Relaxed structures: In2PAs

Films of In2PAs with (11-20) faces were cut to different thicknesses. Each has the bulk's composition, and bare surfaces. Indices refer to the conventional cell of the ordered crystal (R3m). On the cubic axes of the simpler crystal in which P and As aren't told apart, (11-20) is of the type {110}. The in-plane lattice was held at the bulk's, and all atoms relaxed.

The (11-20) surface of In2PAs (R3m), 4.3 Å film, relaxed in PBE (VASP):
8
Lattice="7.4425 -0.006 0 -2.4722 7.0151 0 0 0 15.1453" pbc="T T F"
As -1.054 6.008 6.158
P 3.91 2.499 6.334
In 3.554 0.141 7.242
In 6.009 3.615 7.26
In 7.245 0.108 7.886
In 2.318 3.649 7.904
P 2.674 6.006 8.812
As 0.182 2.5 8.987

The (11-20) surface of In2PAs (R3m), 6.4 Å film, relaxed in PBE (VASP):
12
Lattice="7.4425 -0.006 0 -2.4722 7.0151 0 0 0 17.2907" pbc="T T F"
As -1.263 6.173 6.197
P 3.716 2.621 6.328
In 6.001 3.61 6.841
In 3.574 0.136 6.896
As 0.184 2.505 8.645
In 2.737 3.384 8.645
P 2.656 6.013 8.645
In -2.29 6.826 8.645
In 3.574 0.136 10.395
In 6.001 3.61 10.449
P 3.716 2.621 10.962
As -1.263 6.173 11.094

The (11-20) surface of In2PAs (R3m), 8.6 Å film, relaxed in PBE (VASP):
16
Lattice="7.4425 -0.006 0 -2.4722 7.0151 0 0 0 19.436" pbc="T T F"
As -1.248 6.162 6.133
P 3.721 2.618 6.344
In 3.511 0.162 7.024
In 5.964 3.656 6.972
In -2.399 6.907 8.446
In 2.649 3.443 8.541
As 0.123 2.549 8.741
P 2.603 6.049 8.702
P 3.84 2.542 10.734
As -1.113 6.057 10.695
In 1.413 6.951 10.895
In -1.163 3.399 10.991
In 2.275 3.669 12.412
In 7.2 0.149 12.464
P 2.485 6.125 13.092
As -0.012 2.655 13.303
